Relaxed structures: RbTaO3

In RbTaO3, every Rb atom was replaced by Li or Ag. Each began in the structure of RbTaO3, and the atoms and the lattice relaxed within its symmetry.

RbTaO3 (Pm-3m), relaxed in PBEsol+SOC (VASP):
{"group": "Pm-3m", "cell": {"a": 4.029}, "sites": [["O", "3c", 0, 0.5, 0.5], ["Rb", "1a", 0, 0, 0], ["Ta", "1b", 0.5, 0.5, 0.5]]}

RbTaO3 (Pm-3m), relaxed in SOGGA (VASP):
{"group": "Pm-3m", "cell": {"a": 4.021}, "sites": [["O", "3c", 0, 0.5, 0.5], ["Rb", "1a", 0, 0, 0], ["Ta", "1b", 0.5, 0.5, 0.5]]}

RbTaO3 (Pm-3m), relaxed in r2SCAN+D3(BJ) (our DFT code):
{"group": "Pm-3m", "cell": {"a": 4.023}, "sites": [["O", "3c", 0, 0.5, 0.5], ["Rb", "1a", 0, 0, 0], ["Ta", "1b", 0.5, 0.5, 0.5]]}

LiTaO3 (Pm-3m), unstable to distortion according to a learned potential, relaxed in r2SCAN (our DFT code):
{"group": "Pm-3m", "cell": {"a": 3.93}, "sites": [["Li", "1a", 0, 0, 0], ["O", "3c", 0, 0.5, 0.5], ["Ta", "1b", 0.5, 0.5, 0.5]]}

LiTaO3 (Pm-3m), unstable to distortion according to a learned potential, relaxed in SOGGA (VASP):
{"group": "Pm-3m", "cell": {"a": 3.927}, "sites": [["Li", "1a", 0, 0, 0], ["O", "3c", 0, 0.5, 0.5], ["Ta", "1b", 0.5, 0.5, 0.5]]}

LiTaO3 (Pm-3m), unstable to distortion according to a learned potential, relaxed in r2SCAN+D3(BJ) (our DFT code):
{"group": "Pm-3m", "cell": {"a": 3.922}, "sites": [["Li", "1a", 0, 0, 0], ["O", "3c", 0, 0.5, 0.5], ["Ta", "1b", 0.5, 0.5, 0.5]]}

AgTaO3 (Pm-3m), unstable to distortion according to a learned potential, relaxed in r2SCAN (our DFT code):
{"group": "Pm-3m", "cell": {"a": 3.958}, "sites": [["Ag", "1a", 0, 0, 0], ["O", "3c", 0, 0.5, 0.5], ["Ta", "1b", 0.5, 0.5, 0.5]]}

AgTaO3 (Pm-3m), unstable to distortion according to a learned potential, relaxed in PBEsol+SOC (VASP):
{"group": "Pm-3m", "cell": {"a": 3.956}, "sites": [["Ag", "1a", 0, 0, 0], ["O", "3c", 0, 0.5, 0.5], ["Ta", "1b", 0.5, 0.5, 0.5]]}

AgTaO3 (Pm-3m), unstable to distortion according to a learned potential, relaxed in SOGGA (VASP):
{"group": "Pm-3m", "cell": {"a": 3.948}, "sites": [["Ag", "1a", 0, 0, 0], ["O", "3c", 0, 0.5, 0.5], ["Ta", "1b", 0.5, 0.5, 0.5]]}

AgTaO3 (Pm-3m), unstable to distortion according to a learned potential, relaxed in r2SCAN+D3(BJ) (our DFT code):
{"group": "Pm-3m", "cell": {"a": 3.948}, "sites": [["Ag", "1a", 0, 0, 0], ["O", "3c", 0, 0.5, 0.5], ["Ta", "1b", 0.5, 0.5, 0.5]]}
